Crystal record: Sr2Fe2Zn5F18 (P-1)

The starting structure is that of Ba2Zn7F18 (P-1), with the Zn on one of its sites replaced by Fe, and Ba replaced by Sr.

VASP relaxed the atoms and the lattice in PBE+U, with PBE PAW potentials (F, Fe_pv, Zn, Sr_sv), a 520 eV cutoff, Gaussian smearing of 0.05 eV, U = 5.3 eV on Fe d and 4×4×3 k-points along the computed cell's own vectors. r2SCAN was run once at that geometry, with no U, from the same starting spins. The spins are collinear and spin–orbit coupling is left out, so no moment has an orbital part. An atom's moment is the part within a sphere round it, so the atoms' moments needn't add up to the cell's. In a test, such moments on V to Ni lay typically 0.2 to 0.4 μB from measured ordered moments. In a test, a search of spin orders like the one below ended with antiparallel spins for three in four known antiferromagnets, and with parallel ones for seven in eight ferromagnets.

Computing times, on virtual CPUs of a shared server
Method | k-points | Work | Runs | Total CPU time
PBE+U (VASP) | 4×4×3 | 1 cell of 27 atoms, relaxed | 3 | 8.2 h
r2SCAN (VASP) | 4×4×3 | 1 cell of 27 atoms, fixed geometry | 1 | 3.7 h
A total includes any relaxation, mostly from another method's geometry, and further runs for band edges, spin states, other properties or references, whose cells and meshes can differ.

The PBE+U formation energy is against the pure elements, each relaxed by the same method but with no U on Fe. It includes the fitted corrections of Wang et al. (2021) that the Materials Project uses: −0.462 eV for each F and −2.256 eV for each Fe. In a test on known compounds, such values lay typically 0.05 eV per atom from measured enthalpies, and over 0.18 in one case of ten. It doesn't show whether the crystal is stable against other compounds.

The crystal is triclinic (P-1). Its 27-atom cell in POSCAR format:
Sr2Fe2Zn5F18
1.0
6.9147 0.113 -0.1236
-3.0784 6.7592 0.0732
-0.5235 -0.8262 7.6235
F Fe Zn Sr
18 2 5 2
Direct
0.5095 0.5165 0.3172
0.4905 0.4835 0.6828
0.1102 0.7577 0.9221
0.8898 0.2423 0.0779
0.698 0.9763 0.5509
0.302 0.0237 0.4491
0.9583 0.733 0.5804
0.0417 0.267 0.4196
0.9195 0.8703 0.2439
0.0805 0.1297 0.7561
0.7006 0.8356 0.8786
0.2994 0.1644 0.1214
0.166 0.6303 0.3081
0.834 0.3697 0.6919
0.5149 0.9295 0.1866
0.4851 0.0705 0.8134
0.6921 0.4955 0.0129
0.3079 0.5045 0.9871
0.6092 0.7142 0.1249
0.3908 0.2858 0.8751
0 0 0.5
0.1956 0.8666 0.1729
0.8044 0.1334 0.8271
0.8137 0.6244 0.7907
0.1863 0.3756 0.2093
0.3347 0.7382 0.6315
0.6653 0.2618 0.3685

Spin moments in μB, in the same order of atoms:
PBE+U: 0.02 0.02 0.00 0.00 0.00 0.00 0.00 0.00 0.02 0.02 0.02 0.02 0.00 0.00 0.02 0.02 0.04 0.04 3.78 3.78 0.00 0.00 0.00 0.00 0.00 0.00 0.00
r2SCAN: 0.03 0.03 0.00 0.00 0.00 0.00 0.00 0.00 0.03 0.03 0.02 0.02 0.00 0.00 0.04 0.04 0.06 0.06 3.70 3.70 0.00 0.00 0.00 0.00 0.00 0.00 0.00

Property | Method and value
Net spin moment of the 27-atom cell | PBE+U gives 8.00 μB, r2SCAN gives 8.00 μB
Formation energy | PBE+U gives −2.936 eV/atom
Volume | PBE+U gives 13.28 Å³ per atom

In PBE+U the state given has parallel spins, and a gap at the computed k-points. Its spins started with sizes of 5 μB on Fe. The crystal was first relaxed from a start with parallel spins, and one other pattern of signs was then tried at that geometry. The first state is the one given. The other had antiparallel spins that cancel, and lay within 1 meV per atom of Fe of it, above or below. So small a difference leaves the true order open. The relaxation kept the symmetry of the atoms and their starting spins. Any distortions of under 0.02 Å were then averaged out.